Relaxed structures: EuCu2Si2

Hydrostatic pressure was applied to EuCu2Si2. The atoms and the lattice relaxed at each pressure.

EuCu2Si2 (I4/mmm), spin-polarized, relaxed in PBEsol (VASP):
{"group": "I4/mmm", "cell": {"a": 4.024, "c": 9.828}, "sites": [["Cu", "4d", 0, 0.5, 0.25], ["Eu", "2a", 0, 0, 0], ["Si", "4e", 0, 0, 0.3794]]}

EuCu2Si2 (I4/mmm), at 4 GPa, spin-polarized, relaxed in PBEsol (VASP):
{"group": "I4/mmm", "cell": {"a": 3.972, "c": 9.744}, "sites": [["Cu", "4d", 0, 0.5, 0.25], ["Eu", "2a", 0, 0, 0], ["Si", "4e", 0, 0, 0.3798]]}

EuCu2Si2 (I4/mmm), at 8 GPa, spin-polarized, relaxed in PBEsol (VASP):
{"group": "I4/mmm", "cell": {"a": 3.928, "c": 9.676}, "sites": [["Cu", "4d", 0, 0.5, 0.25], ["Eu", "2a", 0, 0, 0], ["Si", "4e", 0, 0, 0.3802]]}

EuCu2Si2 (I4/mmm), at 16 GPa, spin-polarized, relaxed in PBEsol (VASP):
{"group": "I4/mmm", "cell": {"a": 3.855, "c": 9.558}, "sites": [["Cu", "4d", 0, 0.5, 0.25], ["Eu", "2a", 0, 0, 0], ["Si", "4e", 0, 0, 0.3809]]}
